Orthorhombic Y4AsP2Te from first principles

This crystal was built from Sc4Bi3Te (Cmmm) by replacing 33.3% of the Bi by As in an ordered pattern, then replacing Bi by P, then replacing Sc by Y.

Method
We optimised the atoms and lattice with plane-wave r2SCAN in our DFT code, keeping the symmetry. For comparison we relaxed it with the hybrid HSE06 (our DFT code), PBEsol (our DFT code) and the machine-learned potential MACE-MPA-0.

Computing times, on virtual CPUs of a shared AMD EPYC server
Method | k-points | One run
r2SCAN (our DFT code) | 6×6×9 | 63 s on 1 CPU
PBEsol (our DFT code) | 6×6×9 | 44 s on 1 CPU
r2SCAN+SOC (our DFT code) | 6×6×9 | 79 s on 2 CPUs
MS0 (VASP) | 6×6×9 | not given
HSE06 (our DFT code) | 5×5×7 | 50 s on 4 CPUs
MACE-MPA-0 | n/a | under 1 s on 1 CPU
One run is the wall time to compute the 8-atom cell from scratch, at fixed geometry with those k-points, plus any analysis of its bands, orbitals and charges, which differs between methods.

The formation energy's elemental references include orthorhombic P. HSE06 tends to make a metal's bands too wide and its moments too large, so a GGA is often nearer to measurement. The density of states is a broadened average over interpolated bands, and can be 20% or more from the value at the Fermi level itself.

Structure
data_Y4AsP2Te
_symmetry_space_group_name_H-M 'Cmmm'
_symmetry_Int_Tables_number 65
_cell_length_a 8.284
_cell_length_b 11.673
_cell_length_c 4.118
_cell_angle_alpha 90
_cell_angle_beta 90
_cell_angle_gamma 90
loop_
_atom_site_label
_atom_site_fract_x
_atom_site_fract_y
_atom_site_fract_z
Y1 0.267 0 0
Y2 0 0.2578 0.5
Te1 0 0 0.5
As1 0 0.5 0.5
P1 0.25 0.25 0

Stability
At 0 K, r2SCAN finds no imaginary vibration at the zone centre.

Properties
Property | r2SCAN | HSE06 | PBEsol | MACE-MPA-0
Formation energy (eV/atom) | −1.807 | −1.784 | −1.599 | −1.556
Volume per atom (Å³) | 24.89 | 24.64 | 23.93 | 24.93
Bulk modulus (GPa) | n/a | 83 | 84 | 79
Density of states at E_F (states/eV per atom) | 0.22 | 0.21 | 0.22 | n/a
Shear modulus (GPa) | n/a | 57 | 55 | 53
Debye temperature from elasticity (K) | n/a | 373 | 366 | 361
Highest phonon at Γ (cm⁻¹) | 272 | 273 | 269 | 254

It has no band gap in r2SCAN, and the states at the Fermi level are mainly Y d. It has none in HSE06 either.